Relaxed structures from a DFT study of interstitial Si in BN (P63/mmc)

They can include metastable forms and reference structures, such as a clean host or a free molecule. Learned potentials proposed many of the starting structures, and made any amorphous part.

A periodic cell (B48N48Si, net moment 2 μB), relaxed in DD-RSH-CAM:
97
Lattice="3.7508 -6.4965 6.5286 -7.5016 0 6.5286 -5.001 -8.662 0" pbc="T T T"
B -5.003 -7.227 1.104
N -3.741 -7.954 1.174
N -2.506 -5.785 1.444
B -3.753 -5.06 1.37
N -0.001 -1.448 1.436
B -1.252 -0.729 1.364
N -3.75 -3.623 1.517
B -2.5 -2.895 1.544
N -2.497 -1.45 1.509
B -1.256 -5.063 1.578
N -1.252 -3.618 1.575
B -0.003 -2.891 1.57
Si -4.964 -7.2 3.521
N 1.248 -5.034 4.84
B -3.752 -12.253 4.893
N -2.503 -11.529 4.87
N 0.003 -7.198 4.921
B -0.001 -5.755 4.92
B -4.999 -1.429 4.916
N -5 -11.532 4.988
B -2.5 -10.091 4.997
N -8.751 -9.367 4.974
N -1.25 -9.363 4.952
B -8.758 -7.921 4.987
B -1.244 -7.919 5.026
N -1.249 -5.034 5.011
B -6.256 -3.59 5.018
B -1.25 -3.591 5.006
N -5.002 -2.872 4.991
N -2.5 -2.872 5.032
B -7.503 -10.093 5.059
B -5.001 -10.098 5.128
B -7.513 -5.753 5.095
B -3.749 -3.59 5.074
N -6.257 -9.383 5.194
N -3.744 -9.387 5.182
B -6.277 -7.937 5.229
B -3.724 -7.938 5.237
N -7.522 -7.198 5.157
N -2.478 -7.196 5.209
B -2.49 -5.752 5.155
B -5.003 -5.729 5.238
N -6.268 -5.022 5.176
N -3.738 -5.023 5.218
N -5.004 -7.202 5.478
N -2.513 -14.45 7.694
N -1.252 -12.268 7.697
B -3.751 -13.725 7.915
B -2.498 -11.556 7.927
B -11.252 -9.391 7.915
B -10.003 -7.229 7.923
N -3.746 -12.282 7.995
B -4.996 -11.562 8.145
N -10.01 -10.11 8.092
N -2.497 -10.123 8.108
B -8.758 -9.391 8.144
B -1.247 -9.397 8.112
N -8.762 -7.947 8.11
B 0.003 -7.228 8.099
N 0.007 -5.783 8.08
N -6.248 -12.281 8.193
B -7.502 -11.557 8.221
N -7.506 -10.112 8.219
N -4.998 -10.12 8.218
B -6.252 -9.394 8.241
B -3.746 -9.398 8.206
N -1.245 -7.953 8.178
B -7.51 -7.227 8.203
B -2.496 -7.229 8.233
N -7.509 -5.782 8.199
N -2.497 -5.783 8.244
B -6.256 -5.058 8.23
B -1.245 -5.063 8.179
N -6.257 -3.612 8.184
N -3.753 -3.614 8.235
B -5.005 -2.891 8.179
N -3.748 -7.953 8.268
N -6.258 -7.95 8.267
B -5.003 -7.228 8.279
N -5.005 -5.782 8.278
B -3.751 -5.06 8.256
B -7.499 -14.424 11.341
N -8.75 -13.697 11.315
B -8.755 -12.251 11.346
N -5 -7.201 11.338
B -5.003 -5.757 11.332
N -6.252 -13.697 11.388
B -6.251 -12.253 11.394
N -7.502 -11.531 11.354
B -7.504 -10.087 11.4
B -5.004 -10.087 11.425
N -6.253 -9.365 11.391
N -3.752 -9.367 11.433
B -6.251 -7.921 11.386
B -3.751 -7.926 11.366
N -2.498 -7.206 11.359
N -5.002 -11.53 11.466

A periodic cell (B48N48Si, charge -1, net moment 1 μB), relaxed in DD-RSH-CAM:
97
Lattice="3.7508 -6.4965 6.5286 -7.5016 0 6.5286 -5.001 -8.662 0" pbc="T T T"
N -3.738 -7.957 1.201
B -4.998 -7.228 1.154
B -3.753 -5.064 1.384
B -1.251 -0.726 1.381
N -2.504 -5.785 1.457
N -3.75 -3.624 1.524
N -2.495 -1.451 1.518
N -0.002 -1.448 1.453
B -1.254 -5.063 1.579
N -1.252 -3.616 1.579
B -2.501 -2.896 1.553
B 0 -2.891 1.575
Si -5.073 -7.149 3.58
N 1.253 -5.036 4.842
B -3.753 -12.255 4.895
N -2.503 -11.532 4.867
N -1.257 -9.363 4.945
N 0.002 -7.198 4.918
B 0.003 -5.754 4.921
B -4.993 -1.433 4.927
N -4.996 -11.541 4.995
B -2.51 -10.09 4.985
N -8.752 -9.367 4.981
B -8.747 -7.914 4.998
B -6.239 -7.94 5.049
B -1.252 -7.915 5.015
N -1.239 -5.036 5.018
B -6.257 -3.601 5.025
B -1.247 -3.594 5.018
N -5 -2.872 4.999
B -7.493 -10.095 5.076
B -5.009 -10.101 5.123
N -7.531 -7.192 5.148
B -7.51 -5.753 5.093
B -4.979 -5.76 5.075
B -3.74 -3.596 5.091
N -2.493 -2.874 5.053
N -6.256 -9.41 5.195
N -3.747 -9.384 5.16
B -3.742 -7.927 5.237
N -2.48 -7.195 5.188
B -2.492 -5.744 5.152
N -6.272 -5.016 5.163
N -3.716 -5.01 5.221
N -5.001 -7.206 5.528
N -2.512 -14.45 7.697
N -1.252 -12.266 7.698
B -3.748 -13.729 7.919
B -2.495 -11.558 7.928
B -11.251 -9.39 7.938
B -10.004 -7.23 7.943
N -3.744 -12.285 7.995
B -4.992 -11.562 8.142
N -10.008 -10.109 8.106
N -2.495 -10.123 8.104
B -8.755 -9.39 8.148
B -1.246 -9.396 8.115
N -8.762 -7.948 8.119
B 0.004 -7.229 8.104
N 0.006 -5.785 8.08
N -6.246 -12.281 8.191
B -7.502 -11.558 8.217
N -7.505 -10.115 8.219
N -4.998 -10.12 8.211
B -6.252 -9.392 8.224
B -3.746 -9.399 8.197
N -1.245 -7.952 8.177
B -7.506 -7.23 8.186
B -5.003 -7.227 8.247
B -2.498 -7.23 8.226
N -7.508 -5.784 8.19
N -2.496 -5.785 8.238
B -6.255 -5.06 8.21
B -3.752 -5.062 8.24
B -1.245 -5.063 8.176
N -6.255 -3.612 8.184
N -3.753 -3.615 8.234
B -5.004 -2.891 8.18
N -6.256 -7.95 8.258
N -3.747 -7.955 8.258
N -5.004 -5.781 8.268
N -8.753 -13.695 11.32
N -5.003 -7.203 11.344
B -5.001 -5.76 11.337
B -7.499 -14.421 11.354
N -6.256 -13.695 11.402
B -6.254 -12.253 11.407
B -8.754 -12.25 11.351
N -7.504 -11.526 11.358
B -7.51 -10.082 11.401
B -5.003 -10.087 11.438
N -6.256 -9.364 11.396
N -3.756 -9.361 11.448
B -6.255 -7.922 11.387
B -3.749 -7.924 11.378
N -2.498 -7.203 11.371
N -5.012 -11.526 11.484

A periodic cell (B48N48Si, charge -2), relaxed in DD-RSH-CAM:
97
Lattice="3.7508 -6.4965 6.5286 -7.5016 0 6.5286 -5.001 -8.662 0" pbc="T T T"
N -3.723 -7.957 1.212
B -3.763 -5.042 1.395
N -0.001 -1.449 1.422
B -1.259 -0.71 1.374
B -5.001 -7.172 1.513
N -2.507 -5.783 1.475
N -3.747 -3.6 1.524
B -2.5 -2.886 1.535
B -0.003 -2.883 1.543
N -2.503 -1.446 1.5
B -1.261 -5.064 1.569
N -1.251 -3.615 1.561
Si -4.972 -7.644 3.472
B -6.244 -7.949 4.949
N 0.011 -7.192 4.929
B 0.004 -5.751 4.936
N 1.252 -5.031 4.882
B -4.989 -1.416 4.915
B -3.752 -12.252 4.977
N -2.504 -11.535 4.952
N -8.749 -9.36 4.978
N -1.257 -9.36 4.976
B -8.752 -7.904 4.963
B -3.75 -7.946 4.97
B -1.25 -7.906 5.016
N -7.535 -7.182 5.039
B -7.513 -5.758 4.996
N -6.264 -5.014 5.044
N -1.242 -5.032 5.004
B -6.253 -3.585 4.95
B -3.746 -3.592 5.029
N -4.999 -2.862 4.957
N -5 -11.546 5.1
B -7.487 -10.088 5.137
B -2.52 -10.091 5.099
N -2.464 -7.187 5.12
B -2.489 -5.765 5.078
N -3.741 -5.023 5.095
B -1.248 -3.593 5.056
N -2.5 -2.875 5.065
B -5.005 -5.741 5.172
B -5.002 -10.105 5.281
N -6.267 -9.411 5.344
N -3.739 -9.417 5.341
N -5.01 -7.149 5.405
N -2.529 -14.448 7.74
N -1.25 -12.207 7.747
B -11.243 -9.377 7.918
B -10.003 -7.238 7.939
B -3.747 -13.731 7.953
B -2.485 -11.539 7.971
N -3.739 -12.281 8.06
N -10.001 -10.117 8.072
N -2.498 -10.102 8.135
B -8.752 -9.395 8.131
B -1.25 -9.385 8.116
N -8.749 -7.953 8.091
B -0.001 -7.224 8.091
N -0.006 -5.782 8.079
N -6.248 -12.283 8.205
B -7.5 -11.56 8.22
B -4.987 -11.565 8.176
N -7.504 -10.12 8.225
N -4.998 -10.121 8.233
B -6.25 -9.397 8.213
B -3.749 -9.389 8.184
N -6.254 -7.953 8.237
N -3.754 -7.947 8.24
N -1.251 -7.943 8.165
B -7.503 -7.233 8.161
B -5.005 -7.229 8.218
B -2.505 -7.228 8.197
N -7.508 -5.784 8.167
N -5.008 -5.781 8.238
N -2.504 -5.782 8.217
B -6.258 -5.059 8.191
B -3.756 -5.062 8.227
B -1.25 -5.064 8.173
N -6.256 -3.615 8.15
N -3.754 -3.618 8.216
B -5.004 -2.892 8.152
B -7.503 -14.408 11.386
N -8.752 -13.688 11.351
N -6.259 -13.682 11.396
B -8.758 -12.246 11.417
B -6.258 -12.24 11.397
N -7.507 -11.517 11.383
N -5.01 -11.515 11.432
B -7.516 -10.073 11.421
B -5.005 -10.077 11.406
N -6.255 -9.355 11.397
N -3.752 -9.354 11.406
B -6.247 -7.911 11.4
B -3.745 -7.912 11.373
N -4.996 -7.193 11.36
N -2.495 -7.193 11.37
B -4.998 -5.747 11.389

A periodic cell (B48N48Si, charge -3, net moment 1 μB), relaxed in DD-RSH-CAM:
97
Lattice="3.7508 -6.4965 6.5286 -7.5016 0 6.5286 -5.001 -8.662 0" pbc="T T T"
B -2.497 -7.216 1.679
N -2.487 -5.767 1.687
B -3.737 -5.045 1.721
B -1.229 -5.038 1.704
B -1.231 -0.717 1.658
B -3.739 -9.392 1.835
N -3.746 -7.933 1.773
N -4.987 -5.759 1.753
N -3.739 -3.608 1.752
N -1.234 -3.596 1.781
B 0.032 -2.869 1.835
B -5.005 -7.205 1.862
B -2.494 -2.869 1.861
N -6.239 -7.889 2.025
N -2.52 -1.458 2.026
N 0.056 -1.457 2.006
N -0.016 -7.195 4.605
N 1.234 -5.028 4.614
B 0.001 -5.76 4.677
B -3.744 -12.282 4.768
N -2.487 -11.543 4.795
N -1.235 -9.376 4.789
B -1.224 -7.918 4.758
N -1.257 -5.034 4.836
B -6.259 -3.594 4.804
B -5.005 -1.42 4.814
N -4.995 -11.541 4.904
B -4.987 -10.1 4.94
B -2.477 -10.103 4.856
N -8.744 -9.372 4.931
N -3.734 -9.376 4.943
B -8.737 -7.93 4.911
N -2.493 -7.205 4.886
B -7.489 -5.771 4.899
B -2.494 -5.763 4.897
N -6.241 -5.044 4.907
N -3.748 -5.039 4.945
B -3.751 -3.593 4.932
B -1.245 -3.598 4.905
N -4.999 -2.873 4.865
B -7.492 -10.092 4.954
N -6.238 -9.376 5
B -6.235 -7.935 4.987
B -3.734 -7.932 4.955
N -7.485 -7.213 4.971
N -4.986 -7.209 4.986
B -4.994 -5.767 4.963
N -2.498 -2.875 4.961
Si 2.423 -7.163 6.205
B -7.489 -11.542 8.118
N -7.493 -10.1 8.107
N -8.75 -7.934 8.145
N -3.735 -3.599 8.117
N -6.235 -12.266 8.154
B -4.988 -11.531 8.19
B -2.487 -11.536 8.236
N -9.984 -10.099 8.216
N -4.989 -10.094 8.178
N -2.483 -10.1 8.171
B -8.741 -9.376 8.151
B -6.245 -9.356 8.191
B -3.734 -9.358 8.206
B -1.235 -9.378 8.229
N -1.235 -7.94 8.24
B -7.481 -7.219 8.215
B -2.496 -7.225 8.231
N -7.488 -5.765 8.212
N -2.483 -5.771 8.196
B -3.751 -5.053 8.203
B -1.231 -5.056 8.206
B -6.219 -5.049 8.24
N -6.231 -3.599 8.218
B -4.986 -2.88 8.185
N -3.74 -12.253 8.265
N -6.257 -7.939 8.269
N -3.724 -7.942 8.271
N -4.985 -5.752 8.272
N 0.022 -5.772 8.303
B -3.723 -13.699 8.387
B 0.018 -7.231 8.377
B -4.989 -7.211 8.741
N -4.976 -7.218 10.356
N -8.704 -13.684 11.105
N -6.24 -9.418 11.095
B -3.789 -7.903 11.086
B -7.482 -14.412 11.194
B -8.73 -12.278 11.232
B -7.471 -10.099 11.226
B -4.998 -10.112 11.184
N -3.742 -9.394 11.157
B -6.161 -7.91 11.227
N -2.476 -7.197 11.167
B -4.969 -5.847 11.234
N -6.223 -13.704 11.344
B -6.235 -12.265 11.321
N -4.981 -11.556 11.333
N -7.48 -11.546 11.28

A periodic cell (B48N48Si, charge -4), relaxed in DD-RSH-CAM:
97
Lattice="3.7508 -6.4965 6.5286 -7.5016 0 6.5286 -5.001 -8.662 0" pbc="T T T"
B -1.238 -0.713 1.627
B -2.5 -7.218 1.678
N -4.987 -5.758 1.744
N -2.487 -5.768 1.685
B -3.738 -5.043 1.711
B -1.228 -5.036 1.703
N -3.739 -3.608 1.74
B -3.744 -9.394 1.839
N -3.747 -7.934 1.776
N -1.233 -3.595 1.784
B 0.032 -2.863 1.837
B -5.009 -7.206 1.86
B -2.495 -2.866 1.859
N -6.239 -7.886 2.027
N -2.522 -1.46 2.028
N 0.053 -1.454 2.02
N -0.03 -7.189 4.586
N 1.223 -5.018 4.597
B -1.225 -7.914 4.75
B -0.004 -5.757 4.667
B -3.749 -12.283 4.762
N -2.487 -11.543 4.794
N -1.235 -9.375 4.788
N -1.263 -5.031 4.839
B -6.265 -3.598 4.765
N -4.995 -2.875 4.842
B -5.005 -1.413 4.779
N -4.999 -11.538 4.908
B -7.492 -10.09 4.948
B -4.987 -10.099 4.943
B -2.475 -10.105 4.858
N -8.736 -9.37 4.918
N -3.734 -9.376 4.947
B -8.734 -7.93 4.905
N -2.497 -7.204 4.887
B -7.488 -5.773 4.887
B -2.498 -5.761 4.899
N -6.238 -5.054 4.885
N -3.75 -5.039 4.941
B -3.757 -3.589 4.923
B -1.248 -3.596 4.908
N -6.236 -9.376 5.002
B -6.234 -7.936 4.988
B -3.735 -7.932 4.959
N -7.482 -7.214 4.971
N -4.986 -7.212 4.989
B -4.996 -5.769 4.954
N -2.498 -2.873 4.96
Si 2.506 -7.214 6.183
B -7.49 -11.542 8.123
N -7.495 -10.101 8.11
N -8.751 -7.934 8.145
N -3.736 -3.598 8.121
N -6.236 -12.266 8.156
B -4.988 -11.528 8.19
B -2.488 -11.535 8.226
N -9.985 -10.098 8.216
N -4.991 -10.092 8.184
N -2.483 -10.099 8.166
B -8.743 -9.377 8.151
B -6.246 -9.354 8.204
B -3.734 -9.354 8.225
B -1.236 -9.376 8.22
N -1.234 -7.94 8.232
B -7.479 -7.221 8.225
N -7.489 -5.765 8.216
N -2.484 -5.771 8.203
B -3.752 -5.053 8.216
B -1.232 -5.058 8.209
B -6.217 -5.049 8.249
N -6.232 -3.599 8.219
B -4.988 -2.88 8.185
N -3.741 -12.252 8.256
N -6.258 -7.939 8.284
N -3.726 -7.94 8.289
B -2.499 -7.228 8.251
N -4.985 -5.751 8.286
N 0.021 -5.77 8.303
B -3.72 -13.701 8.38
B 0.021 -7.233 8.37
B -4.99 -7.21 8.789
N -4.989 -7.211 10.369
N -8.707 -13.688 11.108
N -6.237 -9.414 11.095
N -3.733 -9.417 11.118
N -2.451 -7.192 11.13
B -7.478 -14.423 11.184
B -8.727 -12.286 11.234
B -7.462 -10.096 11.227
B -4.985 -10.11 11.17
B -6.159 -7.885 11.247
N -6.219 -13.703 11.338
B -6.232 -12.267 11.318
N -4.98 -11.56 11.321
N -7.479 -11.546 11.283
B -3.821 -7.885 11.258
B -4.99 -5.862 11.255

A periodic cell (B48N48Si, charge +1, net moment 1 μB), relaxed in r2SCAN+rVV10 with forces of up to 0.10 eV/Å left:
97
Lattice="3.7508 -6.4965 6.5286 -7.5016 0 6.5286 -5.001 -8.662 0" pbc="T T T"
B 0.001 -2.881 1.682
N -2.51 -1.45 1.723
B -3.751 -9.398 1.789
N -3.747 -3.619 1.821
N -1.245 -3.603 1.762
B -2.497 -2.889 1.769
N -0.003 -1.431 1.762
B -1.223 -5.04 1.86
B -1.27 -0.736 1.852
N -6.298 -7.964 2.036
N -3.753 -7.924 1.98
B -2.461 -7.201 1.989
N -4.992 -5.787 2
B -3.715 -5.037 2.013
B -5.061 -7.256 2.132
N -2.459 -5.757 2.106
N -2.519 -11.564 4.648
B -8.775 -7.957 4.744
N 1.233 -5.067 4.738
B -3.772 -12.286 4.757
B -2.522 -10.121 4.803
N -8.777 -9.396 4.823
N -1.272 -9.401 4.815
B -5.025 -1.455 4.777
N -5.016 -11.567 4.902
B -7.525 -10.121 4.922
B -5.024 -10.124 4.941
N -3.77 -9.403 4.933
B -1.269 -7.955 4.914
N -7.535 -7.232 4.896
N -0.018 -7.234 4.879
B -7.534 -5.789 4.87
B -0.017 -5.79 4.879
N -6.282 -5.066 4.94
B -6.277 -3.621 4.887
N -5.027 -2.895 4.892
N -2.524 -2.902 4.949
N -6.275 -9.399 4.965
B -6.282 -7.956 4.969
B -3.772 -7.959 4.994
N -5.027 -7.233 5
N -2.521 -7.236 4.987
B -5.028 -5.785 4.999
B -2.516 -5.788 4.996
N -3.773 -5.067 4.993
N -1.263 -5.066 4.971
B -3.777 -3.621 4.955
B -1.269 -3.623 4.95
Si -0.486 -13.235 6.708
N -6.25 -12.271 8.03
B -7.502 -11.543 8.014
B -5.001 -7.218 8.05
B -2.501 -7.223 8.048
N -5.005 -5.773 8.015
N -2.503 -5.778 7.997
B -1.253 -5.055 8.038
B -3.755 -5.05 7.991
N -3.754 -3.6 7.994
B -5.001 -11.553 8.107
N -7.507 -10.097 8.061
N -4.999 -10.111 8.088
B -6.25 -9.382 8.077
B -3.752 -9.388 8.115
N -1.253 -7.955 8.117
N -6.252 -7.939 8.098
N -3.751 -7.947 8.057
N -0.006 -5.782 8.143
B -6.25 -5.046 8.096
N -6.255 -3.598 8.103
B -5.004 -2.881 8.067
N -3.747 -12.282 8.244
N -10.008 -10.091 8.16
N -2.498 -10.119 8.212
B -8.75 -9.374 8.167
B -1.247 -9.392 8.227
B -7.492 -7.212 8.206
B -0.009 -7.226 8.171
N -7.494 -5.77 8.221
B -3.774 -13.727 8.327
B -2.519 -11.546 8.335
N -8.749 -7.931 8.297
N -3.785 -5.072 10.831
B -8.786 -12.274 10.936
B -2.519 -5.802 10.938
N -6.268 -13.732 11.035
N -7.527 -11.553 11.003
B -6.269 -12.279 11.078
B -5.034 -5.792 11.09
B -7.525 -10.112 11.217
B -3.776 -7.956 11.23
N -5.022 -7.228 11.219
N -2.524 -7.229 11.15
N -5.032 -11.565 11.277
B -5.026 -10.118 11.308
N -6.275 -9.398 11.3
N -3.775 -9.395 11.346
B -6.272 -7.952 11.322

A periodic cell (B48N48Si, charge -3, net moment 1 μB), relaxed in r2SCAN+rVV10 with forces of up to 0.14 eV/Å left:
97
Lattice="3.7508 -6.4965 6.5286 -7.5016 0 6.5286 -5.001 -8.662 0" pbc="T T T"
N -3.704 -7.955 1.206
B -3.751 -5.043 1.403
B -1.249 -0.699 1.373
N -2.493 -5.772 1.492
N -3.733 -3.598 1.544
N -2.489 -1.44 1.518
N 0.01 -1.429 1.469
B -4.989 -7.203 1.576
B -1.242 -5.055 1.595
N -1.238 -3.601 1.607
B -2.488 -2.879 1.57
B 0.013 -2.867 1.601
Si -4.991 -7.311 3.574
N 1.264 -5.047 4.801
B -3.74 -12.265 4.874
N -2.493 -11.541 4.855
N -1.241 -9.375 4.944
N 0.022 -7.21 4.902
B 0.018 -5.768 4.891
B -4.981 -1.442 4.888
N -4.987 -11.555 4.982
B -2.514 -10.09 5.001
N -8.741 -9.379 4.963
B -8.735 -7.922 5.011
B -1.244 -7.921 5.036
N -1.222 -5.043 4.99
B -6.238 -3.622 4.992
B -1.236 -3.604 4.992
N -4.985 -2.889 4.961
N -2.487 -2.887 5.015
B -7.471 -10.094 5.068
B -4.991 -10.107 5.139
B -6.176 -7.881 5.086
B -3.798 -7.871 5.095
B -7.507 -5.774 5.113
B -3.733 -3.623 5.053
N -6.243 -9.405 5.217
N -3.74 -9.401 5.188
N -7.532 -7.198 5.2
N -2.444 -7.197 5.237
B -2.466 -5.773 5.16
N -6.254 -5.043 5.171
N -3.72 -5.047 5.206
B -4.986 -5.832 5.257
N -4.991 -7.201 5.982
B -4.99 -7.209 7.616
N -2.522 -14.446 7.714
N -1.236 -12.218 7.738
B -3.736 -13.723 7.918
B -2.469 -11.534 7.949
B -11.228 -9.365 7.926
N -3.73 -12.27 8.019
B -9.993 -7.231 7.957
B -4.974 -11.542 8.137
N -9.989 -10.102 8.097
N -2.479 -10.098 8.125
B -3.73 -9.361 8.121
B -1.235 -9.376 8.133
N -8.744 -7.939 8.133
N -6.249 -7.943 8.088
N -3.727 -7.94 8.082
B -7.478 -7.227 8.124
B -2.501 -7.225 8.145
B 0.011 -7.214 8.105
N 0.004 -5.77 8.062
N -4.993 -5.748 8.095
N -6.234 -12.265 8.189
B -7.489 -11.542 8.236
N -7.492 -10.103 8.24
N -4.984 -10.101 8.159
B -8.739 -9.378 8.159
B -6.239 -9.362 8.159
N -1.231 -7.934 8.197
N -7.494 -5.769 8.152
N -2.491 -5.769 8.178
B -3.756 -5.051 8.179
B -6.23 -5.048 8.16
B -1.245 -5.05 8.153
N -6.244 -3.592 8.201
N -3.74 -3.597 8.245
B -4.99 -2.876 8.189
B -7.488 -14.428 11.331
N -8.74 -13.71 11.28
B -8.749 -12.265 11.342
N -7.498 -11.538 11.336
B -6.236 -7.929 11.345
B -3.733 -7.941 11.315
N -4.982 -7.216 11.295
N -2.486 -7.215 11.32
B -4.987 -5.77 11.303
N -6.243 -13.703 11.38
B -6.247 -12.26 11.388
B -7.501 -10.091 11.381
B -4.994 -10.101 11.4
N -6.241 -9.374 11.367
N -3.739 -9.385 11.398
N -5.001 -11.538 11.466
